Relaxed structures: YSc2InN4

Biaxial strain was applied to YSc2InN4 in the (010) plane. Positive strain is tensile. Indices refer to the conventional cell of the ordered crystal (Pmm2). The atoms and the rest of the lattice relaxed, so that the only stress is the imposed one.

YSc2InN4 (Pmm2), relaxed in optPBE-vdW (VASP):
{"group": "Pmm2", "cell": {"a": 3.311, "b": 4.685, "c": 6.611}, "sites": [["In", "1d", 0.5, 0.5, 0.7552], ["N", "1b", 0, 0.5, 0.0109], ["N", "1b", 0, 0.5, 0.4819], ["N", "1c", 0.5, 0, 0.2374], ["N", "1c", 0.5, 0, 0.7647], ["Sc", "1a", 0, 0, 0.0053], ["Sc", "1d", 0.5, 0.5, 0.242], ["Y", "1a", 0, 0, 0.5026]]}

YSc2InN4 (Pmm2), -2% biaxial strain in the (010) plane, relaxed in r2SCAN (VASP):
{"group": "Pmm2", "cell": {"a": 3.225, "b": 4.727, "c": 6.439}, "sites": [["In", "1d", 0.5, 0.5, 0.7536], ["N", "1b", 0, 0.5, 0.0083], ["N", "1b", 0, 0.5, 0.4874], ["N", "1c", 0.5, 0, 0.2378], ["N", "1c", 0.5, 0, 0.7652], ["Sc", "1a", 0, 0, 0.0032], ["Sc", "1d", 0.5, 0.5, 0.2421], ["Y", "1a", 0, 0, 0.5023]]}

YSc2InN4 (Pmm2), -2% biaxial strain in the (010) plane, relaxed in PBEsol (Quantum ESPRESSO):
{"group": "Pmm2", "cell": {"a": 3.201, "b": 4.687, "c": 6.389}, "sites": [["In", "1d", 0.5, 0.5, 0.7535], ["N", "1b", 0, 0.5, 0.0093], ["N", "1b", 0, 0.5, 0.4851], ["N", "1c", 0.5, 0, 0.2373], ["N", "1c", 0.5, 0, 0.7659], ["Sc", "1a", 0, 0, 0.0041], ["Sc", "1d", 0.5, 0.5, 0.2418], ["Y", "1a", 0, 0, 0.503]]}

YSc2InN4 (Pmm2), -2% biaxial strain in the (010) plane, relaxed in optPBE-vdW (VASP):
{"group": "Pmm2", "cell": {"a": 3.245, "b": 4.752, "c": 6.478}, "sites": [["In", "1d", 0.5, 0.5, 0.7536], ["N", "1b", 0, 0.5, 0.0102], ["N", "1b", 0, 0.5, 0.4848], ["N", "1c", 0.5, 0, 0.2377], ["N", "1c", 0.5, 0, 0.7654], ["Sc", "1a", 0, 0, 0.004], ["Sc", "1d", 0.5, 0.5, 0.2419], ["Y", "1a", 0, 0, 0.5023]]}

YSc2InN4 (Pmm2), -1% biaxial strain in the (010) plane, relaxed in r2SCAN (VASP):
{"group": "Pmm2", "cell": {"a": 3.258, "b": 4.693, "c": 6.505}, "sites": [["In", "1d", 0.5, 0.5, 0.7542], ["N", "1b", 0, 0.5, 0.0087], ["N", "1b", 0, 0.5, 0.4864], ["N", "1c", 0.5, 0, 0.2377], ["N", "1c", 0.5, 0, 0.7649], ["Sc", "1a", 0, 0, 0.0037], ["Sc", "1d", 0.5, 0.5, 0.2419], ["Y", "1a", 0, 0, 0.5024]]}

YSc2InN4 (Pmm2), -1% biaxial strain in the (010) plane, relaxed in PBEsol (Quantum ESPRESSO):
{"group": "Pmm2", "cell": {"a": 3.234, "b": 4.654, "c": 6.454}, "sites": [["In", "1d", 0.5, 0.5, 0.7543], ["N", "1b", 0, 0.5, 0.0096], ["N", "1b", 0, 0.5, 0.4839], ["N", "1c", 0.5, 0, 0.2372], ["N", "1c", 0.5, 0, 0.7655], ["Sc", "1a", 0, 0, 0.0047], ["Sc", "1d", 0.5, 0.5, 0.2417], ["Y", "1a", 0, 0, 0.5031]]}

YSc2InN4 (Pmm2), -1% biaxial strain in the (010) plane, relaxed in optPBE-vdW (VASP):
{"group": "Pmm2", "cell": {"a": 3.278, "b": 4.718, "c": 6.545}, "sites": [["In", "1d", 0.5, 0.5, 0.7543], ["N", "1b", 0, 0.5, 0.0106], ["N", "1b", 0, 0.5, 0.4835], ["N", "1c", 0.5, 0, 0.2377], ["N", "1c", 0.5, 0, 0.7651], ["Sc", "1a", 0, 0, 0.0046], ["Sc", "1d", 0.5, 0.5, 0.2419], ["Y", "1a", 0, 0, 0.5024]]}

YSc2InN4 (Pmm2), +1% biaxial strain in the (010) plane, relaxed in r2SCAN (VASP):
{"group": "Pmm2", "cell": {"a": 3.324, "b": 4.63, "c": 6.636}, "sites": [["In", "1d", 0.5, 0.5, 0.7562], ["N", "1b", 0, 0.5, 0.009], ["N", "1b", 0, 0.5, 0.4834], ["N", "1c", 0.5, 0, 0.2373], ["N", "1c", 0.5, 0, 0.7641], ["Sc", "1a", 0, 0, 0.005], ["Sc", "1d", 0.5, 0.5, 0.2422], ["Y", "1a", 0, 0, 0.5029]]}

YSc2InN4 (Pmm2), +1% biaxial strain in the (010) plane, relaxed in PBEsol (Quantum ESPRESSO):
{"group": "Pmm2", "cell": {"a": 3.299, "b": 4.592, "c": 6.584}, "sites": [["In", "1d", 0.5, 0.5, 0.7566], ["N", "1b", 0, 0.5, 0.0099], ["N", "1b", 0, 0.5, 0.4802], ["N", "1c", 0.5, 0, 0.2366], ["N", "1c", 0.5, 0, 0.7644], ["Sc", "1a", 0, 0, 0.0064], ["Sc", "1d", 0.5, 0.5, 0.2422], ["Y", "1a", 0, 0, 0.5038]]}

YSc2InN4 (Pmm2), +1% biaxial strain in the (010) plane, relaxed in optPBE-vdW (VASP):
{"group": "Pmm2", "cell": {"a": 3.344, "b": 4.653, "c": 6.677}, "sites": [["In", "1d", 0.5, 0.5, 0.7566], ["N", "1b", 0, 0.5, 0.011], ["N", "1b", 0, 0.5, 0.4798], ["N", "1c", 0.5, 0, 0.237], ["N", "1c", 0.5, 0, 0.7641], ["Sc", "1a", 0, 0, 0.0063], ["Sc", "1d", 0.5, 0.5, 0.2423], ["Y", "1a", 0, 0, 0.5029]]}

YSc2InN4 (Pmm2), +2% biaxial strain in the (010) plane, relaxed in r2SCAN (VASP):
{"group": "Pmm2", "cell": {"a": 3.357, "b": 4.599, "c": 6.702}, "sites": [["In", "1d", 0.5, 0.5, 0.7579], ["N", "1b", 0, 0.5, 0.0087], ["N", "1b", 0, 0.5, 0.4809], ["N", "1c", 0.5, 0, 0.2368], ["N", "1c", 0.5, 0, 0.7634], ["Sc", "1a", 0, 0, 0.0061], ["Sc", "1d", 0.5, 0.5, 0.2428], ["Y", "1a", 0, 0, 0.5034]]}

YSc2InN4 (Pmm2), +2% biaxial strain in the (010) plane, relaxed in PBEsol (Quantum ESPRESSO):
{"group": "Pmm2", "cell": {"a": 3.332, "b": 4.562, "c": 6.65}, "sites": [["In", "1d", 0.5, 0.5, 0.7587], ["N", "1b", 0, 0.5, 0.0096], ["N", "1b", 0, 0.5, 0.4773], ["N", "1c", 0.5, 0, 0.2359], ["N", "1c", 0.5, 0, 0.7635], ["Sc", "1a", 0, 0, 0.0077], ["Sc", "1d", 0.5, 0.5, 0.2429], ["Y", "1a", 0, 0, 0.5044]]}

YSc2InN4 (Pmm2), +2% biaxial strain in the (010) plane, relaxed in optPBE-vdW (VASP):
{"group": "Pmm2", "cell": {"a": 3.377, "b": 4.623, "c": 6.743}, "sites": [["In", "1d", 0.5, 0.5, 0.7587], ["N", "1b", 0, 0.5, 0.0107], ["N", "1b", 0, 0.5, 0.4768], ["N", "1c", 0.5, 0, 0.2363], ["N", "1c", 0.5, 0, 0.7632], ["Sc", "1a", 0, 0, 0.0077], ["Sc", "1d", 0.5, 0.5, 0.2431], ["Y", "1a", 0, 0, 0.5035]]}

YSc2InN4 (Pmm2), +2% biaxial strain in the (010) plane, other dimensions held, relaxed in r2SCAN (VASP):
{"group": "Pmm2", "cell": {"a": 3.357, "b": 4.661, "c": 6.702}, "sites": [["In", "1d", 0.5, 0.5, 0.757], ["N", "1b", 0, 0.5, 0.0091], ["N", "1b", 0, 0.5, 0.4827], ["N", "1c", 0.5, 0, 0.237], ["N", "1c", 0.5, 0, 0.7636], ["Sc", "1a", 0, 0, 0.0054], ["Sc", "1d", 0.5, 0.5, 0.2424], ["Y", "1a", 0, 0, 0.5028]]}

YSc2InN4 (Pmm2), +2% biaxial strain in the (010) plane, other dimensions held, relaxed in PBEsol (Quantum ESPRESSO):
{"group": "Pmm2", "cell": {"a": 3.332, "b": 4.622, "c": 6.65}, "sites": [["In", "1d", 0.5, 0.5, 0.7578], ["N", "1b", 0, 0.5, 0.01], ["N", "1b", 0, 0.5, 0.4791], ["N", "1c", 0.5, 0, 0.2361], ["N", "1c", 0.5, 0, 0.7637], ["Sc", "1a", 0, 0, 0.0069], ["Sc", "1d", 0.5, 0.5, 0.2426], ["Y", "1a", 0, 0, 0.5038]]}

YSc2InN4 (Pmm2), +2% biaxial strain in the (010) plane, other dimensions held, relaxed in optPBE-vdW (VASP):
{"group": "Pmm2", "cell": {"a": 3.377, "b": 4.685, "c": 6.743}, "sites": [["In", "1d", 0.5, 0.5, 0.7576], ["N", "1b", 0, 0.5, 0.0111], ["N", "1b", 0, 0.5, 0.4786], ["N", "1c", 0.5, 0, 0.2366], ["N", "1c", 0.5, 0, 0.7634], ["Sc", "1a", 0, 0, 0.0069], ["Sc", "1d", 0.5, 0.5, 0.2427], ["Y", "1a", 0, 0, 0.503]]}
